Relaxed structures: SiO2

The amount of N in SiO2 was varied, by putting it in place of one O atom (site 5 of 8) in cells of 24 and 12 atoms. In each cell the atoms and the lattice relaxed.

SiO2 (P1), relaxed in PBE (SIESTA):
12
Lattice="4.929 0.0031 -0.0241 -1.5732 6.9471 0.0105 -1.5434 -3.461 6.0302" pbc="T T T"
O 3.095 6.635 0.024
Si 4.067 -0.508 1.527
O 1.255 5.362 1.478
O -0.494 3.403 1.883
O 3.464 0.902 2.105
O 0.38 -0.989 2.514
Si 0.034 4.867 2.459
Si -1.08 2.262 2.937
O 2.507 2.875 3.598
O 0.568 4.635 4.013
O 0.045 1.987 4.12
Si 1.164 3.155 4.472

N substituting for O (site 5 of 8) in SiO2 (P1), 6.25% N, spin-polarized, relaxed in PBEsol (VASP):
24
Lattice="3.1285 -3.5639 -6.05 -3.4211 3.4482 -5.9781 3.363 7.002 0.0426" pbc="T T T"
Si 2.233 6.399 -10.423
O 3.496 5.899 -9.524
Si -1.406 2.186 -9.049
N 2.034 2.69 -8.675
O 5.291 4.552 -8.029
O 0.272 4.56 -7.932
O -0.338 1.954 -7.821
Si 0.843 3.061 -7.54
O 1.289 3.036 -5.987
O 6.14 3.074 -5.987
Si 0.743 2.944 -4.463
O 4.403 1.916 -4.394
O -0.542 1.953 -4.447
O 1.052 6.97 -4.067
O 2.588 -0.069 -4.043
O 0.273 4.407 -3.963
O 5.164 4.39 -3.881
Si 3.172 1.366 -3.497
O 1.952 2.438 -3.504
Si 1.601 8.407 -3.493
Si 0.445 5.767 -3.119
O 3.987 6.216 -2.366
O 1.497 5.553 -1.876
Si 2.677 6.623 -1.513

N substituting for O (site 5 of 8) in SiO2 (P1), 6.25% N, spin-polarized, relaxed in PBE (SIESTA):
24
Lattice="3.1902 -3.5799 -5.9641 -3.378 3.5423 -5.8824 3.1982 6.95 -0.0284" pbc="T T T"
O 1.035 5.393 -10.281
Si 2.327 6.41 -10.339
O 3.559 5.961 -9.336
Si -1.432 2.286 -8.969
N 1.807 2.674 -8.744
O 0.343 4.7 -7.762
O -0.504 2.131 -7.601
Si 0.811 3.133 -7.435
O 1.427 3.041 -5.922
O -0.282 9.962 -5.916
O -0.421 1.865 -4.421
Si 0.793 2.973 -4.405
O 5.211 4.377 -4.075
O 0.887 6.982 -4.051
O 2.439 0.049 -3.981
O 0.133 4.41 -4
Si 1.543 8.385 -3.46
Si 3.161 1.431 -3.423
O 2.02 2.618 -3.368
Si 0.225 5.778 -3.115
O 3.595 5.88 -2.633
O -1.057 1.115 -1.917
O 1.153 5.575 -1.754
Si 2.518 6.49 -1.558

N substituting for O (site 5 of 8) in SiO2 (P1), 12.5% N, spin-polarized, relaxed in PBEsol (VASP):
12
Lattice="-4.9723 0.0236 0.0443 1.5642 3.4142 -6.0209 1.6248 -7.046 -0.111" pbc="T T T"
O 1.243 3.031 -5.997
Si 2.365 -4.112 -4.571
O -0.542 1.94 -4.408
O -2.317 -0.055 -4.075
O 1.912 -2.65 -4.043
O -1.372 -4.606 -3.607
Si -1.764 1.383 -3.505
Si -2.907 -1.274 -3.139
N 0.566 -0.807 -2.596
O -1.236 1.112 -1.971
O -1.849 -1.492 -1.889
Si -0.682 -0.384 -1.55

N substituting for O (site 5 of 8) in SiO2 (P1), 12.5% N, spin-polarized, relaxed in PBE (SIESTA):
12
Lattice="-4.9171 0.0851 0.0779 1.5463 3.4439 -5.9273 1.6949 -7.0715 -0.0659" pbc="T T T"
O 1.44 2.921 -5.907
Si 2.527 -4.119 -4.445
O -0.446 1.921 -4.329
O 1.982 -2.62 -4.089
O -2.37 0.087 -3.966
Si -1.691 1.473 -3.361
O -1.164 -4.436 -3.341
Si -2.942 -1.197 -3.077
N 0.356 -0.887 -2.782
O 0.566 -5.913 -1.894
O -2.005 -1.404 -1.714
Si -0.682 -0.419 -1.509
